Ni2PdSi2 (P4/mbm)

Ni2PdSi2 was built from Co2PdSi2 (P4/mbm) by replacing Co by Ni.

Method
Structure relaxed by r2SCAN in our DFT code. Relaxed separately: the hybrid HSE06 (our DFT code) and PBEsol (our DFT code).

Computing times, on virtual CPUs of a shared Intel Xeon server
Method | k-points | One run
r2SCAN (our DFT code) | 5×5×13 | 89 s on 1 CPU
PBEsol (our DFT code) | 5×5×13 | 69 s on 1 CPU
r2SCAN+rVV10 (our DFT code) | 5×5×13 | 41 s on 1 CPU
HSE06 (our DFT code) | 5×5×12 | 78 s on 6 CPUs
PBEsol+DMFT (w2dynamics) | 14×6×6 | not given
One run is the wall time to compute the 10-atom cell from scratch, at fixed geometry with those k-points, plus any analysis of its bands, orbitals and charges, which differs between methods. DMFT's k-points and times are for primitive cells, which can have fewer atoms, and one run covers its bands and all the iterations of its loop.

The properties listed below are for a state with no moment on Ni. The resistivity is only the part that phonons cause in a perfect, ordered crystal, by the Boltzmann equation with harmonic phonons and no thermal expansion. In tests, half of 74 compounds measured 1.1 to 2 times r2SCAN's value, or 1.2 to 2.1 times PBEsol's, in part from their defects. A quarter measured more, carbides often several times as much, and a few about a third less than was computed. The mean over directions is the inverse of the mean conductivity, and is near a polycrystal's value. HSE06 tends to make a metal's bands too wide and its moments too large, so a GGA is often nearer to measurement.

Structure
data_Ni2PdSi2
_symmetry_space_group_name_H-M 'P4/mbm'
_symmetry_Int_Tables_number 127
_cell_length_a 6.54
_cell_length_b 6.54
_cell_length_c 2.781
_cell_angle_alpha 90
_cell_angle_beta 90
_cell_angle_gamma 90
loop_
_atom_site_label
_atom_site_fract_x
_atom_site_fract_y
_atom_site_fract_z
Si1 0.1496 0.3504 0.5
Ni1 0.3598 0.1402 0
Pd1 0 0 0.5

Properties
Method | Formation energy (eV/atom) | Volume per atom (Å³) | Resistivity from phonons at 300 K (mean over directions), in μΩ cm | Bulk modulus (GPa)
r2SCAN | −0.510 | 11.89 | 19.5 | n/a
HSE06 | −0.633 | 11.85 | n/a | n/a
PBEsol | −0.609 | 11.83 | 19.7 | 207

It has no band gap in r2SCAN. It has none in HSE06 either. GAM in the program VASP disagrees on the formation energy, giving −0.901 eV/atom. Dynamical mean-field theory (PBEsol+DMFT in w2dynamics; U = 8.5 eV and J = 0.93 eV on Ni d) describes the paramagnet at 600 K. Such results depend on U and J. The paramagnet is a Fermi liquid. It has a mass enhancement of 1.1 and no large unscreened d moment.

Stability
At 0 K, r2SCAN finds no imaginary vibration in a supercell of 200 atoms.